Relaxed structures: Mn3Ga

In Mn3Ga, every Mn atom was replaced by Cr, Fe or Co. Each began in the structure of Mn3Ga, and the atoms and the lattice relaxed within its symmetry.

Mn3Ga (Fm-3m), spin-polarized, relaxed in optB86b-vdW (VASP):
{"group": "Fm-3m", "cell": {"a": 5.738}, "sites": [["Ga", "4b", 0, 0, 0.5], ["Mn", "4a", 0, 0, 0], ["Mn", "8c", 0.25, 0.25, 0.25]]}

Cr3Ga (Fm-3m), spin-polarized, relaxed in PBEsol (our DFT code):
{"group": "Fm-3m", "cell": {"a": 5.819}, "sites": [["Cr", "4a", 0, 0, 0], ["Cr", "8c", 0.25, 0.25, 0.25], ["Ga", "4b", 0, 0, 0.5]]}

Cr3Ga (Fm-3m), spin-polarized, relaxed in r2SCAN (our DFT code):
{"group": "Fm-3m", "cell": {"a": 6.009}, "sites": [["Cr", "4a", 0, 0, 0], ["Cr", "8c", 0.25, 0.25, 0.25], ["Ga", "4b", 0, 0, 0.5]]}

Cr3Ga (Fm-3m), spin-polarized, relaxed in HSE12 (our DFT code):
{"group": "Fm-3m", "cell": {"a": 6.229}, "sites": [["Cr", "4a", 0, 0, 0], ["Cr", "8c", 0.25, 0.25, 0.25], ["Ga", "4b", 0, 0, 0.5]]}

Cr3Ga (Fm-3m), spin-polarized, relaxed in HSE06 (our DFT code):
{"group": "Fm-3m", "cell": {"a": 6.183}, "sites": [["Cr", "4a", 0, 0, 0], ["Cr", "8c", 0.25, 0.25, 0.25], ["Ga", "4b", 0, 0, 0.5]]}

Fe3Ga (Fm-3m), spin-polarized, relaxed in HSE12 (our DFT code) (doubtful):
{"group": "Fm-3m", "cell": {"a": 6.015}, "sites": [["Fe", "4a", 0, 0, 0], ["Fe", "8c", 0.25, 0.25, 0.25], ["Ga", "4b", 0, 0, 0.5]]}

Fe3Ga (Fm-3m), spin-polarized, relaxed in HSE06 (our DFT code) (doubtful):
{"group": "Fm-3m", "cell": {"a": 5.986}, "sites": [["Fe", "4a", 0, 0, 0], ["Fe", "8c", 0.25, 0.25, 0.25], ["Ga", "4b", 0, 0, 0.5]]}

Co3Ga (Fm-3m), spin-polarized, relaxed in optB86b-vdW (VASP) (doubtful):
{"group": "Fm-3m", "cell": {"a": 5.604}, "sites": [["Co", "4a", 0, 0, 0], ["Co", "8c", 0.25, 0.25, 0.25], ["Ga", "4b", 0, 0, 0.5]]}
